Relaxed structures: Ge3BiGaTe6

Biaxial strain was applied to Ge3BiGaTe6 in the (0001) plane. Positive strain is tensile. Indices refer to the conventional cell of the ordered crystal (R3m). The atoms and the rest of the lattice relaxed, so that the only stress is the imposed one.

Ge3BiGaTe6 (R3m), -2.4% biaxial strain in the (0001) plane, relaxed in rev-vdW-DF2 (VASP):
{"group": "R3m", "cell": {"a": 4.095, "c": 64.268}, "sites": [["Bi", "3a", 0, 0, 0.2752], ["Ga", "3a", 0, 0, 0.0041], ["Ge", "3a", 0, 0, 0.4529], ["Ge", "3a", 0, 0, 0.5441], ["Ge", "3a", 0, 0, 0.7273], ["Te", "3a", 0, 0, 0.0846], ["Te", "3a", 0, 0, 0.1874], ["Te", "3a", 0, 0, 0.3607], ["Te", "3a", 0, 0, 0.642], ["Te", "3a", 0, 0, 0.8095], ["Te", "3a", 0, 0, 0.9112]]}

Ge3BiGaTe6 (R3m), -1.2% biaxial strain in the (0001) plane, relaxed in rev-vdW-DF2 (VASP):
{"group": "R3m", "cell": {"a": 4.145, "c": 63.329}, "sites": [["Bi", "3a", 0, 0, 0.7249], ["Ga", "3a", 0, 0, 0.9957], ["Ge", "3a", 0, 0, 0.2725], ["Ge", "3a", 0, 0, 0.4563], ["Ge", "3a", 0, 0, 0.5471], ["Te", "3a", 0, 0, 0.089], ["Te", "3a", 0, 0, 0.1905], ["Te", "3a", 0, 0, 0.358], ["Te", "3a", 0, 0, 0.639], ["Te", "3a", 0, 0, 0.8129], ["Te", "3a", 0, 0, 0.9152]]}

Ge3BiGaTe6 (R3m), +1.2% biaxial strain in the (0001) plane, relaxed in rev-vdW-DF2 (VASP):
{"group": "R3m", "cell": {"a": 4.246, "c": 61.506}, "sites": [["Bi", "3a", 0, 0, 0.2749], ["Ga", "3a", 0, 0, 0.0047], ["Ge", "3a", 0, 0, 0.4529], ["Ge", "3a", 0, 0, 0.5433], ["Ge", "3a", 0, 0, 0.7277], ["Te", "3a", 0, 0, 0.0849], ["Te", "3a", 0, 0, 0.1867], ["Te", "3a", 0, 0, 0.3615], ["Te", "3a", 0, 0, 0.6421], ["Te", "3a", 0, 0, 0.8095], ["Te", "3a", 0, 0, 0.9109]]}

Ge3BiGaTe6 (R3m), +2.4% biaxial strain in the (0001) plane, relaxed in rev-vdW-DF2 (VASP):
{"group": "R3m", "cell": {"a": 4.296, "c": 60.584}, "sites": [["Bi", "3a", 0, 0, 0.2748], ["Ga", "3a", 0, 0, 0.0049], ["Ge", "3a", 0, 0, 0.4528], ["Ge", "3a", 0, 0, 0.5431], ["Ge", "3a", 0, 0, 0.7277], ["Te", "3a", 0, 0, 0.0849], ["Te", "3a", 0, 0, 0.1865], ["Te", "3a", 0, 0, 0.3618], ["Te", "3a", 0, 0, 0.6422], ["Te", "3a", 0, 0, 0.8094], ["Te", "3a", 0, 0, 0.9109]]}

Ge3BiGaTe6 (R3m), +2.4% biaxial strain in the (0001) plane, other dimensions held, relaxed in rev-vdW-DF2 (VASP):
{"group": "R3m", "cell": {"a": 4.296, "c": 62.407}, "sites": [["Bi", "3a", 0, 0, 0.2752], ["Ga", "3a", 0, 0, 0.0046], ["Ge", "3a", 0, 0, 0.4528], ["Ge", "3a", 0, 0, 0.5437], ["Ge", "3a", 0, 0, 0.7275], ["Te", "3a", 0, 0, 0.0841], ["Te", "3a", 0, 0, 0.1876], ["Te", "3a", 0, 0, 0.3607], ["Te", "3a", 0, 0, 0.6419], ["Te", "3a", 0, 0, 0.8088], ["Te", "3a", 0, 0, 0.912]]}
